Relaxed structures: Zr3TiO

In Zr3TiO, every O atom was replaced by N, S or Se. Each began in the structure of Zr3TiO, and the atoms and the lattice relaxed within its symmetry.

Zr3TiO (Pm-3m), relaxed in PBEsol (VASP):
{"group": "Pm-3m", "cell": {"a": 4.431}, "sites": [["O", "1b", 0.5, 0.5, 0.5], ["Ti", "1a", 0, 0, 0], ["Zr", "3c", 0, 0.5, 0.5]]}

Zr3TiO (Pm-3m), relaxed in N12 (VASP):
{"group": "Pm-3m", "cell": {"a": 4.435}, "sites": [["O", "1b", 0.5, 0.5, 0.5], ["Ti", "1a", 0, 0, 0], ["Zr", "3c", 0, 0.5, 0.5]]}

Zr3TiO (Pm-3m), relaxed in SCAN (VASP):
{"group": "Pm-3m", "cell": {"a": 4.471}, "sites": [["O", "1b", 0.5, 0.5, 0.5], ["Ti", "1a", 0, 0, 0], ["Zr", "3c", 0, 0.5, 0.5]]}

Zr3TiN (Pm-3m), relaxed in PBEsol (VASP):
{"group": "Pm-3m", "cell": {"a": 4.451}, "sites": [["N", "1b", 0.5, 0.5, 0.5], ["Ti", "1a", 0, 0, 0], ["Zr", "3c", 0, 0.5, 0.5]]}

Zr3TiN (Pm-3m), relaxed in N12 (VASP):
{"group": "Pm-3m", "cell": {"a": 4.45}, "sites": [["N", "1b", 0.5, 0.5, 0.5], ["Ti", "1a", 0, 0, 0], ["Zr", "3c", 0, 0.5, 0.5]]}

Zr3TiN (Pm-3m), relaxed in SCAN (VASP):
{"group": "Pm-3m", "cell": {"a": 4.492}, "sites": [["N", "1b", 0.5, 0.5, 0.5], ["Ti", "1a", 0, 0, 0], ["Zr", "3c", 0, 0.5, 0.5]]}

Zr3TiS (Pm-3m), unstable to distortion according to a learned potential, relaxed in PBEsol (VASP):
{"group": "Pm-3m", "cell": {"a": 4.763}, "sites": [["S", "1b", 0.5, 0.5, 0.5], ["Ti", "1a", 0, 0, 0], ["Zr", "3c", 0, 0.5, 0.5]]}

Zr3TiS (Pm-3m), unstable to distortion according to a learned potential, relaxed in SCAN (VASP):
{"group": "Pm-3m", "cell": {"a": 4.802}, "sites": [["S", "1b", 0.5, 0.5, 0.5], ["Ti", "1a", 0, 0, 0], ["Zr", "3c", 0, 0.5, 0.5]]}

Zr3TiSe (Pm-3m), unstable to distortion according to a learned potential, relaxed in PBEsol (VASP):
{"group": "Pm-3m", "cell": {"a": 4.912}, "sites": [["Se", "1b", 0.5, 0.5, 0.5], ["Ti", "1a", 0, 0, 0], ["Zr", "3c", 0, 0.5, 0.5]]}

Zr3TiSe (Pm-3m), unstable to distortion according to a learned potential, relaxed in N12 (VASP):
{"group": "Pm-3m", "cell": {"a": 4.894}, "sites": [["Se", "1b", 0.5, 0.5, 0.5], ["Ti", "1a", 0, 0, 0], ["Zr", "3c", 0, 0.5, 0.5]]}

Zr3TiSe (Pm-3m), unstable to distortion according to a learned potential, relaxed in SCAN (VASP):
{"group": "Pm-3m", "cell": {"a": 4.942}, "sites": [["Se", "1b", 0.5, 0.5, 0.5], ["Ti", "1a", 0, 0, 0], ["Zr", "3c", 0, 0.5, 0.5]]}
